Relaxed structures: Y4PO4Cl

In Y4PO4Cl, every Y atom was replaced by La or Lu. Each began in the structure of Y4PO4Cl, and the atoms and the lattice relaxed within its symmetry.

La4PO4Cl (C2/m), held on the lattice of Y4PO4Cl, relaxed in PBE (VASP):
{"group": "C2/m", "cell": {"a": 13.892, "b": 3.839, "c": 7.886, "beta": 120.48}, "sites": [["Cl", "2c", 0, 0, 0.5], ["La", "4i", 0.1345, 0.5, 0.8017], ["La", "4i", 0.16, 0.5, 0.2815], ["O", "4i", 0.2194, 0.5, 0.6084], ["O", "4i", 0.2361, 0, 0.8714], ["P", "2a", 0, 0, 0]]}
